Computed properties of LiInHf2O6 (Pmm2)

LiInHf2O6 was derived from LiInSn2O6 (Pmm2; itself made from PbTiO3 by substitution) by replacing Sn by Hf.

How was it computed?
VASP relaxed the cell in PBEsol, with PBE PAW potentials (Li_sv, O, In_d, Hf_pv), a 520 eV cutoff, Gaussian smearing of 0.1 eV. That geometry also served for the hybrid PBE0@PBE (GPAW). A copy was also relaxed with the machine-learned potential MACE-MPA-0.

Computing times, on virtual CPUs of a shared server
Method | k-points | One run
PBEsol (VASP) | 10×4×7 | not given
PBE0@PBE (GPAW) | 5×3×4 | 6.6 min on 4 CPUs
MACE-MPA-0 | n/a | under 1 s on 1 CPU
One run is the wall time to compute the 10-atom cell from scratch, at fixed geometry with those k-points, plus any analysis of its bands, orbitals and charges, which differs between methods.

A machine-learned potential finds that this structure, once disturbed, distorts and gains at least 86 meV per atom.

Where are the atoms?
The crystal is orthorhombic, Pmm2 (No. 25), with a = 3.545 Å, b = 7.933 Å, c = 4.968 Å. Its sites are Li 1b (0, 1/2, 0.626); O 1c (1/2, 0, 0.575), 2g (0, 0.255, 0.597), 2h (1/2, 0.168, 0.045), 1d (1/2, 1/2, 0.428); In 1a (0, 0, 0.871); Hf 2h (1/2, 0.243, 0.417). Li has 4 O at 1.95 to 2.03 Å; Hf has 5 O at 1.94 to 2.08 Å; In has 8 O at 2.30 to 2.44 Å.

What does the calculation predict?
Property | PBEsol | PBE0@PBE | MACE-MPA-0
Band gap (eV) | 2.16 | 4.44 | n/a
Formation energy (eV/atom) | −2.678 | n/a | −2.766
Volume per atom (Å³) | 13.97 | n/a | 14.62
Harmonic-mean electron mass (m_e) | 0.539 | n/a | n/a

In PBEsol the gap is indirect; the valence edge is mainly O p; the conduction edge is mainly In s and O p.

What is known of its stability?
At 0 K, MACE-MPA-0 finds it unstable, with imaginary vibration at the zone centre (down to 131i cm⁻¹).